Relaxed structures: TlBiTe2

Films of TlBiTe2 with (11-20) faces were cut to different thicknesses. Each has the bulk's composition, and bare surfaces. The in-plane lattice was held at the bulk's, and all atoms relaxed.

The (11-20) surface of TlBiTe2 (R-3m), 4.5 Å film, relaxed in PBEsol:
8
Lattice="8.1217 -0.0007 0 -2.4929 7.3852 0 0 0 15.2498" pbc="T T F"
Tl 4.061 0 6.541
Te 1.278 1.867 6.481
Te 4.351 5.518 6.481
Bi -1.246 3.693 6.991
Bi 0 0 8.259
Tl 2.814 3.692 8.709
Te 5.598 1.825 8.769
Te 0.031 5.559 8.769

The (11-20) surface of TlBiTe2 (R-3m), 6.7 Å film, relaxed in PBEsol:
12
Lattice="8.1217 -0.0007 0 -2.4929 7.3852 0 0 0 17.4997" pbc="T T F"
Tl 4.061 0 6.462
Te 1.229 1.855 6.567
Te 4.399 5.529 6.567
Bi -1.246 3.693 6.68
Bi 0 0 8.75
Te 5.609 1.873 8.75
Tl 2.814 3.692 8.75
Te 0.02 5.512 8.75
Bi -1.246 3.693 10.819
Te 1.229 1.855 10.932
Te 4.399 5.529 10.932
Tl 4.061 0 11.038

The (11-20) surface of TlBiTe2 (R-3m), 9.0 Å film, relaxed in PBEsol:
16
Lattice="8.1217 -0.0007 0 -2.4929 7.3852 0 0 0 19.7495" pbc="T T F"
Te 1.239 1.821 6.441
Te 4.389 5.563 6.441
Tl 4.061 0 6.562
Bi -1.246 3.693 6.92
Bi 0 0 8.405
Tl 2.814 3.692 8.506
Te 5.597 1.856 8.791
Te 0.032 5.528 8.791
Te 1.278 1.836 10.959
Te 4.35 5.549 10.959
Tl 4.061 0 11.244
Bi -1.246 3.693 11.345
Bi 0 0 12.829
Tl 2.814 3.692 13.188
Te 5.636 1.87 13.309
Te -0.007 5.514 13.309

The (11-20) surface of TlBiTe2 (R-3m), 11.2 Å film, relaxed in PBEsol:
20
Lattice="8.1217 -0.0007 0 -2.4929 7.3852 0 0 0 21.9994" pbc="T T F"
Tl 4.061 0 6.508
Te 1.211 1.821 6.52
Te 4.418 5.564 6.52
Bi -1.246 3.693 6.811
Bi 0 0 8.638
Tl 2.814 3.692 8.642
Te 5.598 1.861 8.773
Te 0.031 5.523 8.773
Tl 4.061 0 11
Te 1.267 1.793 11
Bi -1.246 3.693 11
Te 4.362 5.592 11
Te 5.598 1.861 13.227
Te 0.031 5.523 13.227
Bi 0 0 13.362
Tl 2.814 3.692 13.357
Bi -1.246 3.693 15.188
Tl 4.061 0 15.492
Te 1.211 1.821 15.479
Te 4.418 5.564 15.479
